Relaxed structures: CrFeNi2P2

Biaxial strain was applied to CrFeNi2P2 in the (0001) plane. Positive strain is tensile. The atoms and the rest of the lattice relaxed, so that the only stress is the imposed one.

CrFeNi2P2 (P-62m), -3% biaxial strain in the (0001) plane, spin-polarized, relaxed in PBE (VASP):
{"group": "P-62m", "cell": {"a": 5.642, "c": 7.127}, "sites": [["Cr", "3g", 0, 0.5859, 0.5], ["Fe", "3f", 0, 0.5945, 0], ["Ni", "6i", 0, 0.2533, 0.2464], ["P", "1a", 0, 0, 0], ["P", "1b", 0, 0, 0.5], ["P", "4h", "1/3", "2/3", 0.2494]]}

CrFeNi2P2 (P-62m), -1.5% biaxial strain in the (0001) plane, spin-polarized, relaxed in PBE (VASP):
{"group": "P-62m", "cell": {"a": 5.73, "c": 7.009}, "sites": [["Cr", "3g", 0, 0.5893, 0.5], ["Fe", "3f", 0, 0.5976, 0], ["Ni", "6i", 0, 0.2551, 0.2474], ["P", "1a", 0, 0, 0], ["P", "1b", 0, 0, 0.5], ["P", "4h", "1/3", "2/3", 0.2467]]}

CrFeNi2P2 (P-62m), +1.5% biaxial strain in the (0001) plane, spin-polarized, relaxed in PBE (VASP):
{"group": "P-62m", "cell": {"a": 5.904, "c": 6.829}, "sites": [["Cr", "3g", 0, 0.5974, 0.5], ["Fe", "3f", 0, 0.6002, 0], ["Ni", "6i", 0, 0.258, 0.2467], ["P", "1a", 0, 0, 0], ["P", "1b", 0, 0, 0.5], ["P", "4h", "1/3", "2/3", 0.2434]]}

CrFeNi2P2 (P-62m), +3% biaxial strain in the (0001) plane, spin-polarized, relaxed in PBE (VASP):
{"group": "P-62m", "cell": {"a": 5.991, "c": 6.741}, "sites": [["Cr", "3g", 0, 0.5978, 0.5], ["Fe", "3f", 0, 0.5998, 0], ["Ni", "6i", 0, 0.2589, 0.2465], ["P", "1a", 0, 0, 0], ["P", "1b", 0, 0, 0.5], ["P", "4h", "1/3", "2/3", 0.2431]]}

CrFeNi2P2 (P-62m), +3% biaxial strain in the (0001) plane, other dimensions held, spin-polarized, relaxed in PBE (VASP):
{"group": "P-62m", "cell": {"a": 5.991, "c": 6.913}, "sites": [["Cr", "3g", 0, 0.598, 0.5], ["Fe", "3f", 0, 0.5995, 0], ["Ni", "6i", 0, 0.2584, 0.2462], ["P", "1a", 0, 0, 0], ["P", "1b", 0, 0, 0.5], ["P", "4h", "1/3", "2/3", 0.2432]]}
